Relaxed structures: CoNiCuAl3

Hydrostatic pressure was applied to CoNiCuAl3. The atoms and the lattice relaxed at each pressure.

CoNiCuAl3 (Cmcm), at 3 GPa, relaxed in r2SCAN:
{"group": "Cmcm", "cell": {"a": 4.109, "b": 8.401, "c": 8.311}, "sites": [["Al", "4c", 0, 0.1429, 0.25], ["Al", "8f", 0, 0.3413, 0.5051], ["Co", "4a", 0, 0, 0], ["Cu", "4c", 0, 0.4859, 0.25], ["Ni", "4c", 0, 0.1834, 0.75]]}

CoNiCuAl3 (Cmcm), at 3 GPa, relaxed in PBEsol:
{"group": "Cmcm", "cell": {"a": 4.113, "b": 8.371, "c": 8.322}, "sites": [["Al", "4c", 0, 0.1417, 0.25], ["Al", "8f", 0, 0.3413, 0.5053], ["Co", "4a", 0, 0, 0], ["Cu", "4c", 0, 0.4852, 0.25], ["Ni", "4c", 0, 0.1838, 0.75]]}

CoNiCuAl3 (Cmcm), at 6 GPa, relaxed in r2SCAN:
{"group": "Cmcm", "cell": {"a": 4.086, "b": 8.357, "c": 8.263}, "sites": [["Al", "4c", 0, 0.1434, 0.25], ["Al", "8f", 0, 0.3411, 0.5049], ["Co", "4a", 0, 0, 0], ["Cu", "4c", 0, 0.4862, 0.25], ["Ni", "4c", 0, 0.1832, 0.75]]}

CoNiCuAl3 (Cmcm), at 6 GPa, relaxed in PBEsol:
{"group": "Cmcm", "cell": {"a": 4.089, "b": 8.326, "c": 8.272}, "sites": [["Al", "4c", 0, 0.1422, 0.25], ["Al", "8f", 0, 0.3411, 0.505], ["Co", "4a", 0, 0, 0], ["Cu", "4c", 0, 0.4856, 0.25], ["Ni", "4c", 0, 0.1836, 0.75]]}

CoNiCuAl3 (Cmcm), at 9 GPa, relaxed in r2SCAN:
{"group": "Cmcm", "cell": {"a": 4.064, "b": 8.316, "c": 8.217}, "sites": [["Al", "4c", 0, 0.1438, 0.25], ["Al", "8f", 0, 0.341, 0.5047], ["Co", "4a", 0, 0, 0], ["Cu", "4c", 0, 0.4865, 0.25], ["Ni", "4c", 0, 0.1831, 0.75]]}

CoNiCuAl3 (Cmcm), at 9 GPa, relaxed in PBEsol:
{"group": "Cmcm", "cell": {"a": 4.067, "b": 8.285, "c": 8.226}, "sites": [["Al", "4c", 0, 0.1427, 0.25], ["Al", "8f", 0, 0.341, 0.5048], ["Co", "4a", 0, 0, 0], ["Cu", "4c", 0, 0.4859, 0.25], ["Ni", "4c", 0, 0.1834, 0.75]]}
